Relaxed structures: Ta5Cr2

Biaxial strain was applied to Ta5Cr2 in the (0001) plane. Positive strain is tensile. Indices refer to the conventional cell of the ordered crystal (R-3m). On the cubic axes of the simpler crystal in which Cr and Ta aren't told apart, (0001) is of the type {111}. The atoms and the rest of the lattice relaxed, so that the only stress is the imposed one.

Ta5Cr2 (R-3m), relaxed in optPBE-vdW (VASP):
{"group": "R-3m", "cell": {"a": 4.551, "c": 19.256}, "sites": [["Cr", "6c", 0, 0, 0.2856], ["Ta", "3a", 0, 0, 0], ["Ta", "6c", 0, 0, 0.1472], ["Ta", "6c", 0, 0, 0.4213]]}

Ta5Cr2 (R-3m), -1.5% biaxial strain in the (0001) plane, relaxed in r2SCAN (VASP):
{"group": "R-3m", "cell": {"a": 4.46, "c": 19.413}, "sites": [["Cr", "6c", 0, 0, 0.2857], ["Ta", "3a", 0, 0, 0], ["Ta", "6c", 0, 0, 0.1474], ["Ta", "6c", 0, 0, 0.421]]}

Ta5Cr2 (R-3m), -1.5% biaxial strain in the (0001) plane, relaxed in PBEsol (GPAW):
{"group": "R-3m", "cell": {"a": 4.428, "c": 19.344}, "sites": [["Cr", "6c", 0, 0, 0.2861], ["Ta", "3a", 0, 0, 0], ["Ta", "6c", 0, 0, 0.1463], ["Ta", "6c", 0, 0, 0.4216]]}

Ta5Cr2 (R-3m), -1.5% biaxial strain in the (0001) plane, relaxed in optPBE-vdW (VASP):
{"group": "R-3m", "cell": {"a": 4.483, "c": 19.58}, "sites": [["Cr", "6c", 0, 0, 0.286], ["Ta", "3a", 0, 0, 0], ["Ta", "6c", 0, 0, 0.1466], ["Ta", "6c", 0, 0, 0.4212]]}

Ta5Cr2 (R-3m), -0.75% biaxial strain in the (0001) plane, relaxed in r2SCAN (VASP):
{"group": "R-3m", "cell": {"a": 4.494, "c": 19.256}, "sites": [["Cr", "6c", 0, 0, 0.2855], ["Ta", "3a", 0, 0, 0], ["Ta", "6c", 0, 0, 0.1478], ["Ta", "6c", 0, 0, 0.421]]}

Ta5Cr2 (R-3m), -0.75% biaxial strain in the (0001) plane, relaxed in PBEsol (GPAW):
{"group": "R-3m", "cell": {"a": 4.462, "c": 19.165}, "sites": [["Cr", "6c", 0, 0, 0.2858], ["Ta", "3a", 0, 0, 0], ["Ta", "6c", 0, 0, 0.1467], ["Ta", "6c", 0, 0, 0.4216]]}

Ta5Cr2 (R-3m), -0.75% biaxial strain in the (0001) plane, relaxed in optPBE-vdW (VASP):
{"group": "R-3m", "cell": {"a": 4.517, "c": 19.403}, "sites": [["Cr", "6c", 0, 0, 0.2858], ["Ta", "3a", 0, 0, 0], ["Ta", "6c", 0, 0, 0.147], ["Ta", "6c", 0, 0, 0.4212]]}

Ta5Cr2 (R-3m), +0.75% biaxial strain in the (0001) plane, relaxed in r2SCAN (VASP):
{"group": "R-3m", "cell": {"a": 4.562, "c": 18.986}, "sites": [["Cr", "6c", 0, 0, 0.2851], ["Ta", "3a", 0, 0, 0], ["Ta", "6c", 0, 0, 0.1483], ["Ta", "6c", 0, 0, 0.4212]]}

Ta5Cr2 (R-3m), +0.75% biaxial strain in the (0001) plane, relaxed in PBEsol (GPAW):
{"group": "R-3m", "cell": {"a": 4.53, "c": 18.885}, "sites": [["Cr", "6c", 0, 0, 0.2855], ["Ta", "3a", 0, 0, 0], ["Ta", "6c", 0, 0, 0.1472], ["Ta", "6c", 0, 0, 0.4217]]}

Ta5Cr2 (R-3m), +0.75% biaxial strain in the (0001) plane, relaxed in optPBE-vdW (VASP):
{"group": "R-3m", "cell": {"a": 4.586, "c": 19.121}, "sites": [["Cr", "6c", 0, 0, 0.2854], ["Ta", "3a", 0, 0, 0], ["Ta", "6c", 0, 0, 0.1475], ["Ta", "6c", 0, 0, 0.4214]]}

Ta5Cr2 (R-3m), +1.5% biaxial strain in the (0001) plane, relaxed in r2SCAN (VASP):
{"group": "R-3m", "cell": {"a": 4.596, "c": 18.864}, "sites": [["Cr", "6c", 0, 0, 0.285], ["Ta", "3a", 0, 0, 0], ["Ta", "6c", 0, 0, 0.1486], ["Ta", "6c", 0, 0, 0.4214]]}

Ta5Cr2 (R-3m), +1.5% biaxial strain in the (0001) plane, relaxed in PBEsol (GPAW):
{"group": "R-3m", "cell": {"a": 4.563, "c": 18.759}, "sites": [["Cr", "6c", 0, 0, 0.2853], ["Ta", "3a", 0, 0, 0], ["Ta", "6c", 0, 0, 0.1474], ["Ta", "6c", 0, 0, 0.4219]]}

Ta5Cr2 (R-3m), +1.5% biaxial strain in the (0001) plane, relaxed in optPBE-vdW (VASP):
{"group": "R-3m", "cell": {"a": 4.62, "c": 18.992}, "sites": [["Cr", "6c", 0, 0, 0.2853], ["Ta", "3a", 0, 0, 0], ["Ta", "6c", 0, 0, 0.1477], ["Ta", "6c", 0, 0, 0.4216]]}

Ta5Cr2 (R-3m), +1.5% biaxial strain in the (0001) plane, other dimensions held, relaxed in r2SCAN (VASP):
{"group": "R-3m", "cell": {"a": 4.596, "c": 19.117}, "sites": [["Cr", "6c", 0, 0, 0.285], ["Ta", "3a", 0, 0, 0], ["Ta", "6c", 0, 0, 0.1485], ["Ta", "6c", 0, 0, 0.4212]]}

Ta5Cr2 (R-3m), +1.5% biaxial strain in the (0001) plane, other dimensions held, relaxed in PBEsol (GPAW):
{"group": "R-3m", "cell": {"a": 4.563, "c": 19.017}, "sites": [["Cr", "6c", 0, 0, 0.2854], ["Ta", "3a", 0, 0, 0], ["Ta", "6c", 0, 0, 0.1473], ["Ta", "6c", 0, 0, 0.4217]]}

Ta5Cr2 (R-3m), +1.5% biaxial strain in the (0001) plane, other dimensions held, relaxed in optPBE-vdW (VASP):
{"group": "R-3m", "cell": {"a": 4.62, "c": 19.255}, "sites": [["Cr", "6c", 0, 0, 0.2854], ["Ta", "3a", 0, 0, 0], ["Ta", "6c", 0, 0, 0.1476], ["Ta", "6c", 0, 0, 0.4214]]}
